PdCu3InBi (P-6m2)

This crystal was built from AgCu3InBi (P-6m2; itself made from Cu2In by substitution) by replacing Ag by Pd.

How was it computed?
Structure relaxed by r2SCAN in the program VASP. Relaxed separately: PBE (VASP) and the machine-learned potential PET-MAD-S 1.6.

Computing times, on virtual CPUs of a shared server
Method | k-points | One run
r2SCAN (VASP) | 9×9×6 | not given
r2SCAN (GPAW) | 9×9×6 | 2.5 min on 4 CPUs
PBE (VASP) | 9×9×6 | not given
LAK (VASP) | 9×9×6 | not given
PET-MAD-S 1.6 | n/a | under 1 s on 1 CPU
One run is the wall time to compute the 6-atom cell from scratch, at fixed geometry with those k-points, plus any analysis of its bands, orbitals and charges, which differs between methods.

A machine-learned potential finds that this structure, once disturbed, distorts and gains at least 104 meV per atom. The density of states is a broadened average over interpolated bands, and can be 20% or more from the value at the Fermi level itself.

Where are the atoms?
The crystal is hexagonal (P-6m2). Its primitive cell in fractional coordinates:
a, b, c = 4.581, 4.581, 5.639 Å; α, β, γ = 90°, 90°, 120°
Cu 0.6667 0.3333 0.7232
Cu 0.6667 0.3333 0.2768
Cu 0.3333 0.6667 0
Pd 0 0 0.5
In 0.3333 0.6667 0.5
Bi 0 0 0

What does the calculation predict?
Method | Formation energy (eV/atom) | Volume per atom (Å³) | Density of states at E_F (states/eV per atom)
r2SCAN | 0.094 | 17.08 | 0.32
PBE | 0.071 | 17.63 | 0.32
PET-MAD-S 1.6 | 0.083 | 17.04 | n/a

It has no band gap in r2SCAN.

What is known of its stability?
At 0 K, PET-MAD-S 1.6 finds it unstable, with imaginary vibration at the zone centre (down to 50i cm⁻¹). In r2SCAN it is unstable against its elements.